Relaxed structures: Ga3Al2Sb5

A uniaxial stress strained Ga3Al2Sb5 along [11-20]. Positive strain is tensile. Indices refer to the conventional cell of the ordered crystal (R3m). On the cubic axes of the simpler crystal in which Al and Ga aren't told apart, [11-20] is of the type <110>. The atoms and the rest of the lattice relaxed, so that the only stress is the imposed one.

Ga3Al2Sb5 (R3m), -1.5% uniaxial strain along [11-20], relaxed in PBE (VASP):
{"group": "Cm", "cell": {"a": 7.657, "b": 4.336, "c": 18.184, "beta": 98.38}, "sites": [["Al", "2a", 0.0993, 0.5, 0.8001], ["Al", "2a", 0.2992, 0.5, 0.3999], ["Ga", "2a", 0.1996, 0, 0.6003], ["Ga", "2a", 0.3992, 0, 0.1999], ["Ga", "2a", 0.4993, 0.5, 0.0005], ["Sb", "2a", 0.0506, 0, 0.1498], ["Sb", "2a", 0.1506, 0.5, 0.9501], ["Sb", "2a", 0.2508, 0, 0.7499], ["Sb", "2a", 0.3508, 0.5, 0.5499], ["Sb", "2a", 0.4507, 0, 0.3496]]}

Ga3Al2Sb5 (R3m), +1.5% uniaxial strain along [11-20], relaxed in PBE (VASP):
{"group": "Cm", "cell": {"a": 7.59, "b": 4.468, "c": 18.065, "beta": 97.74}, "sites": [["Al", "2a", 0.1995, 0, 0.6005], ["Al", "2a", 0.3994, 0, 0.2004], ["Ga", "2a", 0.0995, 0.5, 0.8005], ["Ga", "2a", 0.2994, 0.5, 0.4002], ["Ga", "2a", 0.4992, 0.5, 0], ["Sb", "2a", 0.0508, 0.5, 0.6498], ["Sb", "2a", 0.1506, 0, 0.4497], ["Sb", "2a", 0.2507, 0.5, 0.2496], ["Sb", "2a", 0.3504, 0, 0.0495], ["Sb", "2a", 0.4507, 0.5, 0.8498]]}

Ga3Al2Sb5 (R3m), +3% uniaxial strain along [11-20], relaxed in PBE (VASP):
{"group": "Cm", "cell": {"a": 7.556, "b": 4.534, "c": 18.006, "beta": 97.38}, "sites": [["Al", "2a", 0.1988, 0, 0.6007], ["Al", "2a", 0.3987, 0, 0.2006], ["Ga", "2a", 0.099, 0.5, 0.8007], ["Ga", "2a", 0.2988, 0.5, 0.4004], ["Ga", "2a", 0.4985, 0.5, 0.0002], ["Sb", "2a", 0.0514, 0.5, 0.6495], ["Sb", "2a", 0.1512, 0, 0.4495], ["Sb", "2a", 0.2513, 0.5, 0.2494], ["Sb", "2a", 0.3509, 0, 0.0494], ["Sb", "2a", 0.4513, 0.5, 0.8496]]}

Ga3Al2Sb5 (R3m), +3% uniaxial strain along [11-20], other dimensions held, relaxed in PBE (VASP):
{"group": "Cm", "cell": {"a": 7.624, "b": 4.534, "c": 18.124, "beta": 98.06}, "sites": [["Al", "2a", 0.1988, 0, 0.6007], ["Al", "2a", 0.3987, 0, 0.2006], ["Ga", "2a", 0.0991, 0.5, 0.8006], ["Ga", "2a", 0.2991, 0.5, 0.4004], ["Ga", "2a", 0.4987, 0.5, 0.0002], ["Sb", "2a", 0.0512, 0.5, 0.6495], ["Sb", "2a", 0.1513, 0, 0.4495], ["Sb", "2a", 0.251, 0.5, 0.2494], ["Sb", "2a", 0.3509, 0, 0.0494], ["Sb", "2a", 0.4512, 0.5, 0.8496]]}
